Trigonal NaInZrF6 from first principles

NaInZrF6 was derived from NaInTiF6 (P312) by replacing Ti by Zr.

The geometry is from r2SCAN (our DFT code, 500 eV cutoff) under symmetry constraints. Single-point runs followed with G0W0@HSE06 (VASP). Values from PBEsol (our DFT code) follow a separate relaxation.

Computing times, on virtual CPUs of a shared Intel Xeon server
Method | k-points | One run
r2SCAN (our DFT code) | 5×5×5 | 75 s on 1 CPU
PBEsol (our DFT code) | 5×5×5 | 47 s on 1 CPU
r2SCAN+SOC (our DFT code) | 5×5×5 | 2.2 min on 1 CPU
MS-B86bl (VASP) | 5×5×5 | not given
HSE06 (our DFT code) | 3×3×3 | 96 s on 1 CPU
HISS (our DFT code) | 3×3×3 | 1.8 min on 1 CPU
G0W0@HSE06 (VASP) | 2×2×2 | not given
G0W0+BSE (VASP) | 4×4×4 | not given
One run is the wall time to compute the 9-atom cell from scratch, at fixed geometry with those k-points, plus any analysis of its bands, orbitals and charges, which differs between methods. Semilocal runs correct the energies, forces and stresses of HSE06 (our DFT code) and HISS (our DFT code) for a coarse k-mesh, and a single run's time leaves them out. The time of a method with +BSE in its name includes its semilocal bands and screening, but not the run whose gap it borrows.

The G0W0@HSE06 gap is rough, as its basis and k-mesh aren't fully converged.

The crystal is trigonal (P312). Its primitive cell in extended XYZ format, in Å:
9
Lattice="5.8691 0 0 -2.9346 5.0828 0 0 0 5.5646" pbc="T T T"
F 1.98 0.316 4.439
F 4.606 1.557 4.439
F 2.218 3.21 4.439
F 3.651 3.21 1.125
F 3.889 0.316 1.125
F 1.263 1.557 1.125
Na 0 0 0
Zr 2.935 1.694 0
In 0 3.389 2.782

Na has 6 F at 2.30 Å; Zr has 6 F at 2.02 Å; In has 6 F at 2.77 Å.

Property | Method and value
Band gap (eV) | r2SCAN gives 4.62, G0W0@HSE06 gives 7.67, PBEsol gives 4.29
Formation energy (eV/atom) | r2SCAN gives −3.300, PBEsol gives −3.060
Volume per atom (Å³) | r2SCAN gives 18.44, PBEsol gives 18.45
Mean static permittivity | r2SCAN gives 13.4, PBEsol gives 12.8
Bulk modulus (GPa) | PBEsol gives 22
Harmonic-mean electron mass (m_e) | r2SCAN gives 0.930, PBEsol gives 0.911

In r2SCAN the gap is direct; the valence edge is mainly In s and F p. MS-B86bl in the program VASP disagrees on the harmonic-mean electron mass, giving 1.328 m_e. Excitons were added by the Bethe-Salpeter equation (G0W0+BSE, in VASP), on PBEsol bands moved rigidly to the gap of G0W0@HSE06. In tests, such excitons' binding energies lay up to 35% above those of published calculations. The ions are held still. In a polar crystal their screening weakens the real binding, at times severalfold if it is well under 1 eV. The equation's k-mesh and limited bands can put its refractive index 5% off, or 10% near the absorption edge. Too narrow a borrowed gap puts the excitons too low by as much, and an index too high. In G0W0+BSE, the lowest direct exciton's binding energy is 1.28 eV, the lowest bright exciton's energy is 6.39 eV and the mean refractive index at 589 nm is 1.59. The binding energy counts from the smallest direct gap, and that exciton is bright.

At 0 K, r2SCAN finds no imaginary vibration at the zone centre.